Computed properties of MoIr2Co (I4/mmm)

The starting structure is a calculated one from the Alexandria database (agm003176094).

Structure relaxed by r2SCAN in our DFT code. Also run on that structure: the hybrid HSE06 (our DFT code). Relaxed separately: PBEsol (our DFT code) and the machine-learned potential SevenNet-0.

Computing times, on virtual CPUs of a shared AMD EPYC server
Method | k-points | One run
r2SCAN (our DFT code) | 14×14×14 | 94 s on 2 CPUs
r2SCAN (VASP) | 14×14×14 | not given
PBEsol (our DFT code) | 14×14×14 | 90 s on 1 CPU
r2SCAN+rVV10 (our DFT code) | 14×14×14 | 79 s on 1 CPU
mBEEF (VASP) | 14×14×14 | not given
HSE06 (our DFT code) | 13×13×13 | 2.8 min on 16 CPUs
SevenNet-0 | n/a | under 1 s on 1 CPU
PBEsol+DMFT (w2dynamics) | 10×10×10 | not given
One run is the wall time to compute the 4-atom cell from scratch, at fixed geometry with those k-points, plus any analysis of its bands, orbitals and charges, which differs between methods. DMFT's k-points and times are for primitive cells, which can have fewer atoms, and one run covers its bands and all the iterations of its loop.

r2SCAN tends to overstate a metal's moments. HSE06 tends to make a metal's bands too wide and its moments too large, so a GGA is often nearer to measurement. The density of states is a broadened average over interpolated bands, and can be 20% or more from the value at the Fermi level itself. The spins were started parallel, and another order may lie lower.

The crystal is tetragonal (I4/mmm). Its primitive cell in POSCAR format:
MoIr2Co
1.0
-1.9159 1.9159 3.7488
1.9159 -1.9159 3.7488
1.9159 1.9159 -3.7488
Co Mo Ir
1 1 2
Direct
0.5 0.5 0
0 0 0
0.75 0.25 0.5
0.25 0.75 0.5

At 0 K, PBEsol finds no imaginary vibration at the zone centre.

Property | Method and value
Formation energy (eV/atom) | r2SCAN gives −0.204, PBEsol gives −0.189, SevenNet-0 gives −0.227
Spin moment per atom (μB) | r2SCAN gives 0.46, HSE06 gives 0.55, PBEsol gives 0.29
Volume per atom (Å³) | r2SCAN gives 13.76, PBEsol gives 13.43, SevenNet-0 gives 13.91
Bulk modulus (GPa) | PBEsol gives 315, SevenNet-0 gives 249
Density of states at E_F (states/eV per atom) | r2SCAN gives 0.53, HSE06 gives 0.36, PBEsol gives 0.94
Shear modulus (GPa) | PBEsol gives 174, SevenNet-0 gives 63
Debye temperature from elasticity (K) | PBEsol gives 451, SevenNet-0 gives 276
Highest phonon at Γ (cm⁻¹) | PBEsol gives 234, SevenNet-0 gives 149

It has no band gap in r2SCAN, and the states at the Fermi level are mainly Ir d and Co d. It has none in HSE06 either. Dynamical mean-field theory (PBEsol+DMFT in w2dynamics; U = 7.3 eV and J = 0.88 eV on Co d; U = 3.2 eV and J = 0.53 eV on Mo d) describes the paramagnet at 600 K. Such results depend on U and J. The paramagnet is a Fermi liquid. It has a mass enhancement of 1.5 and no large unscreened d moment.